Crystal record: Hf4Mn7Al (P-3m1)

Hf4Mn7Al was derived from ZrMn2 (P63/mmc) by replacing 12.5% of the Mn by Al in an ordered pattern, then replacing Zr by Hf.

Method
r2SCAN: meta-GGA DFT (VASP), gave the structure
PBEsol: plane-wave DFT (Quantum ESPRESSO), relaxed for itself
PET-OMat-S: machine-learned potential, relaxed for itself

Computing times, on virtual CPUs of a shared Intel Xeon server
Method | k-points | One run
r2SCAN (VASP) | 7×7×4 | not given
r2SCAN (GPAW) | 7×7×4 | 7.5 min on 8 CPUs
PBEsol (Quantum ESPRESSO) | 7×7×4 | not given
PET-OMat-S | n/a | under 1 s on 1 CPU
One run is the wall time to compute the 12-atom cell from scratch, at fixed geometry with those k-points, plus any analysis of its bands, orbitals and charges, which differs between methods.

r2SCAN tends to overstate a metal's moments. The formation energy's elemental references include antiferromagnetic fcc Mn. The density of states is a broadened average over interpolated bands, and can be 20% or more from the value at the Fermi level itself. The spins were started parallel, and another order may lie lower.

Properties
Formation energy (eV/atom): r2SCAN gives −0.181, PBEsol gives −0.338, PET-OMat-S gives −0.331
Spin moment per atom (μB): r2SCAN gives 1.53, PBEsol gives 0.03
Volume per atom (Å³): r2SCAN gives 16.67, PBEsol gives 13.78, PET-OMat-S gives 14.29
Bulk modulus (GPa): PET-OMat-S gives 167
Density of states within 0.4 eV of E_F (states/eV per atom): r2SCAN gives 0.67, PBEsol gives 1.08

It has no band gap in r2SCAN, and the states at the Fermi level are mainly Mn d and Hf d.

Stability
At 0 K, PET-OMat-S finds no imaginary vibration in a supercell of 48 atoms.

Structure
data_Hf4Mn7Al
_symmetry_space_group_name_H-M 'P-3m1'
_symmetry_Int_Tables_number 164
_cell_length_a 5.251
_cell_length_b 5.251
_cell_length_c 8.378
_cell_angle_alpha 90
_cell_angle_beta 90
_cell_angle_gamma 120
loop_
_atom_site_label
_atom_site_fract_x
_atom_site_fract_y
_atom_site_fract_z
Al1 0 0 0.5
Mn1 0 0 0
Mn2 0.3408 0.1704 0.2482
Hf1 0.3333 0.6667 0.0625
Hf2 0.3333 0.6667 0.4417